Computed properties of Al8P4Sb3As (R3m)

Al8P4Sb3As was modelled from Al2PAs (R3m; itself made from AlAs by substitution) by replacing 75% of the As by Sb in an ordered pattern.

PBEsol: plane-wave DFT (VASP), gave the structure
HSE06@PBE: hybrid DFT (GPAW), at the PBEsol geometry
SevenNet-l3i5: machine-learned potential, relaxed for itself

Computing times, on virtual CPUs of a shared server
Method | k-points | One run
PBEsol (VASP) | 4×4×4 | not given
HSE06@PBE (GPAW) | 2×2×2 | 85 s on 4 CPUs
SevenNet-l3i5 | n/a | under 1 s on 1 CPU
One run is the wall time to compute the 16-atom cell from scratch, at fixed geometry with those k-points, plus any analysis of its bands, orbitals and charges, which differs between methods.

The formation energy's elemental references include orthorhombic P.

The crystal is trigonal (R3m). Its primitive cell in fractional coordinates:
a, b, c = 8.132, 8.132, 8.155 Å; α, β, γ = 119.91°, 119.91°, 60°
Al 0.0082 0.0061 0.0225
Al 0.0082 0.5082 0.0225
Al 0.5035 0.0035 0.0104
Al 0.5061 0.5082 0.0225
Al 0.4866 0.5081 0.4813
Al 0.4866 0.9866 0.4813
Al 0.9908 0.4908 0.4724
Al 0.0081 0.9866 0.4813
P 0.3747 0.3751 0.1244
P 0.3747 0.8747 0.1244
P 0.8732 0.3732 0.1197
P 0.8751 0.8747 0.1244
Sb 0.8757 0.8768 0.6281
Sb 0.8757 0.3757 0.6281
Sb 0.3768 0.3757 0.6281
As 0.3762 0.8762 0.6287

Band gap (eV): PBEsol gives 0.49, HSE06@PBE gives 1.18
Formation energy (eV/atom): PBEsol gives −0.309, SevenNet-l3i5 gives −0.380
Volume per atom (Å³): PBEsol gives 23.86, SevenNet-l3i5 gives 24.49
Bulk modulus (GPa): SevenNet-l3i5 gives 60

In PBEsol the gap is direct in this ordered cell; the valence edge is mainly Sb p.

At 0 K, SevenNet-l3i5 finds no imaginary vibration at the zone centre. Its PBEsol energy of mixing from Al2PAs and Al2PSb in the R3m structure is +8 meV/atom.